Relaxed structures: TaRuAu

Films of TaRuAu with (110) faces were cut to different thicknesses. Each has the bulk's composition, and bare surfaces. The in-plane lattice was held at the bulk's, and all atoms relaxed.

TaRuAu (I4mm), relaxed in N12 (VASP):
{"group": "I4mm", "cell": {"a": 3.294, "c": 8.968}, "sites": [["Au", "2a", 0, 0, 0.6792], ["Ru", "2a", 0, 0, 0.3653], ["Ta", "2a", 0, 0, 0.9983]]}

The (110) surface of TaRuAu (I4mm), 4.7 Å film, relaxed in r2SCAN (our DFT code):
6
Lattice="5.045 0.0098 0 -2.18 4.1428 0 0 0 15.3312" pbc="T T F"
Au 1.403 0.738 6.368
Ta 3.939 2.073 6.575
Ru 1.816 3.601 6.697
Ru 2.906 1.529 8.634
Ta 2.849 4.144 8.756
Au 0.313 2.81 8.963

The (110) surface of TaRuAu (I4mm), 4.7 Å film, relaxed in PBEsol (Quantum ESPRESSO):
6
Lattice="4.9981 -0.0069 0 -2.1734 4.1302 0 0 0 15.3312" pbc="T T F"
Au 1.387 0.73 6.37
Ta -1.086 2.065 6.567
Ru 1.772 3.569 6.717
Ru 2.859 1.504 8.614
Ta 0.001 0 8.764
Au 0.3 2.795 8.961

The (110) surface of TaRuAu (I4mm), 4.7 Å film, relaxed in N12 (VASP):
6
Lattice="5.052 0.0264 0 -2.1693 4.1225 0 0 0 15.3312" pbc="T T F"
Au 1.413 0.744 6.362
Ta 3.948 2.077 6.592
Ru 1.829 3.594 6.69
Ru 2.913 1.533 8.641
Ta 2.863 4.138 8.739
Au 0.329 2.805 8.969

The (110) surface of TaRuAu (I4mm), 7.0 Å film, relaxed in r2SCAN (our DFT code):
9
Lattice="5.045 0.0098 0 -2.18 4.1428 0 0 0 17.6623" pbc="T T F"
Au 1.41 0.742 6.295
Ta 3.944 2.076 6.597
Ru 1.805 3.595 6.684
Ta 0.026 0.014 8.831
Ru 2.867 1.508 8.831
Au 0.31 2.808 8.831
Ru 1.805 3.595 10.978
Ta 3.944 2.076 11.065
Au 1.41 0.742 11.368

The (110) surface of TaRuAu (I4mm), 7.0 Å film, relaxed in PBEsol (Quantum ESPRESSO):
9
Lattice="4.9981 -0.0069 0 -2.1734 4.1302 0 0 0 17.6623" pbc="T T F"
Au 1.397 0.735 6.32
Ta 3.909 2.057 6.595
Ru 1.764 3.565 6.695
Ta 0.039 0.02 8.831
Ru 2.827 1.488 8.831
Au 0.296 2.792 8.831
Ru 1.764 3.565 10.967
Ta 3.909 2.057 11.068
Au 1.397 0.735 11.343

The (110) surface of TaRuAu (I4mm), 7.0 Å film, relaxed in N12 (VASP):
9
Lattice="5.052 0.0264 0 -2.1693 4.1225 0 0 0 17.6623" pbc="T T F"
Au 1.416 0.745 6.31
Ta 3.944 2.076 6.611
Ru 1.824 3.592 6.683
Ta 0.021 0.011 8.831
Ru 2.883 1.517 8.831
Au 0.33 2.805 8.831
Ru 1.824 3.592 10.979
Ta 3.944 2.076 11.051
Au 1.416 0.745 11.353

The (110) surface of TaRuAu (I4mm), 9.3 Å film, relaxed in r2SCAN (our DFT code):
12
Lattice="5.045 0.0098 0 -2.18 4.1428 0 0 0 19.9935" pbc="T T F"
Au 1.387 0.73 6.315
Ta 3.935 2.071 6.588
Ru 1.786 3.585 6.673
Ta 0.019 0.01 8.796
Ru 2.897 1.524 8.783
Au 0.337 2.822 8.863
Au 1.427 0.751 11.13
Ta -1.071 2.082 11.198
Ru 1.807 3.596 11.21
Ru 2.876 1.514 13.32
Ta 2.845 4.142 13.406
Au 0.297 2.801 13.678

The (110) surface of TaRuAu (I4mm), 9.3 Å film, relaxed in PBEsol (Quantum ESPRESSO):
12
Lattice="4.9981 -0.0069 0 -2.1734 4.1302 0 0 0 19.9935" pbc="T T F"
Au 1.372 0.722 6.352
Ta 3.909 2.057 6.579
Ru 1.735 3.55 6.683
Ta 0.025 0.013 8.8
Ru 2.861 1.505 8.767
Au 0.33 2.81 8.885
Au 1.416 0.745 11.109
Ta -1.062 2.078 11.194
Ru 1.774 3.57 11.226
Ru 2.822 1.485 13.31
Ta 2.822 4.122 13.414
Au 0.285 2.787 13.641

The (110) surface of TaRuAu (I4mm), 9.3 Å film, relaxed in N12 (VASP):
12
Lattice="5.052 0.0264 0 -2.1693 4.1225 0 0 0 19.9935" pbc="T T F"
Au 1.396 0.734 6.326
Ta 3.936 2.071 6.607
Ru 1.804 3.582 6.678
Ta 0.011 0.006 8.801
Ru 2.913 1.533 8.792
Au 0.352 2.817 8.869
Au 1.437 0.756 11.125
Ta -1.074 2.067 11.193
Ru 1.828 3.594 11.202
Ru 2.889 1.52 13.315
Ta 2.851 4.132 13.387
Au 0.311 2.796 13.667

The (110) surface of TaRuAu (I4mm), 11.7 Å film, relaxed in N12 (VASP):
15
Lattice="5.052 0.0264 0 -2.1693 4.1225 0 0 0 22.3247" pbc="T T F"
Au 1.39 0.732 6.334
Ta 3.939 2.073 6.587
Ru 1.792 3.575 6.695
Ta 0.014 0.007 8.807
Ru 2.904 1.528 8.769
Au 0.339 2.81 8.879
Au 1.453 0.765 11.162
Ta 3.959 2.083 11.162
Ru 1.844 3.602 11.162
Au 0.339 2.81 13.446
Ta 0.014 0.007 13.518
Ru 2.904 1.528 13.556
Ru 1.792 3.575 15.63
Ta 3.939 2.073 15.738
Au 1.39 0.732 15.99
